C12H16ZnN2S8 (C2/m)

This crystal was derived from C12H16CdN2O8 (C2/m) by replacing O by S, then replacing Cd by Zn.

Method
Structure relaxed by rVV10 in a DFT program. Also run on that structure: the hybrid HSE06+D3(BJ) and the hybrid CAM-B3LYP+SOC.

Computing times, on virtual CPUs of a shared AMD EPYC server
Method | k-points | One run
rVV10 | 3×3×3 | 49 s on 1 CPU
r2SCAN+D3(BJ) | 3×3×3 | 34 s on 1 CPU
CAM-B3LYP+SOC | 2×2×2 | 4.7 min on 4 CPUs
HSE06+D3(BJ) | 2×2×2 | 82 s on 1 CPU
One run is the wall time to compute the 39-atom cell from scratch, at fixed geometry with those k-points, plus any analysis of its bands, orbitals and charges, which differs between methods. Semilocal runs correct the energies, forces and stresses of HSE06+D3(BJ) for a coarse k-mesh, and a single run's time leaves them out.

The formation energy's elemental references include diamond-cubic C and the S8 molecule. CAM-B3LYP is a long-range-corrected hybrid that was made for molecules, and leaves out a solid's screening. CAM-B3LYP typically makes a semiconductor's gap 2.5 eV too wide. The HSE06+D3(BJ) k-mesh is coarse, which can put its gap about 0.05 eV off.

Structure
Monoclinic, C2/m (No. 12), with a = 15.973 Å, b = 7.675 Å, c = 9.665 Å, β = 119.7°
H 4i (0.3942, 0, 0.575), 4i (0.3784, 0, 0.302), 4i (0.2142, 0, 0.062), 4i (0.0856, 0, 0.346), 8j (0.3913, 0.341, 0.183), 8j (0.3908, 0.168, 0.024)
C 4i (0.2409, 0, 0.637), 4i (0.2399, 0, 0.481), 4i (0.3236, 0, 0.468), 4i (0.3148, 0, 0.316), 4i (0.2236, 0, 0.182), 4i (0.1515, 0, 0.339)
N 4i (0.1425, 0, 0.193)
S 8j (0.4586, 0.253, 0.159), 4i (0.1333, 0, 0.632), 4i (0.6502, 0, 0.193)
Zn 2a (0, 0, 0)

Stability
At 0 K, rVV10 finds a vibration that is very soft or unstable.

Properties
Band gap (eV): rVV10 gives 1.10, HSE06+D3(BJ) gives 2.15, CAM-B3LYP+SOC gives 5.03
Formation energy (eV/atom): rVV10 gives −0.077
Volume per atom (Å³): rVV10 gives 13.20
Harmonic-mean electron mass (m_e): rVV10 gives 2.158, HSE06+D3(BJ) gives 2.194

In rVV10 the gap is direct; the valence edge is mainly S p; the conduction edge is mainly C p and S p. The machine-learned potential PET-OMAD-S+D3(BJ) disagrees on the volume per atom, giving 12.21 Å³.